Relaxed structures: CrTaSe4

In CrTaSe4, every Se atom was replaced by S or Te. Each began in the structure of CrTaSe4, and the atoms and the lattice relaxed within its symmetry.

CrTaS4 (P-6m2), held on the lattice of CrTaSe4, spin-polarized, relaxed in rev-vdW-DF2 (VASP):
{"group": "P-6m2", "cell": {"a": 3.337, "c": 12.74}, "sites": [["Cr", "1f", "2/3", "1/3", 0.5], ["S", "2h", "1/3", "2/3", 0.3904], ["S", "2i", "2/3", "1/3", 0.1231], ["Ta", "1c", "1/3", "2/3", 0]]}
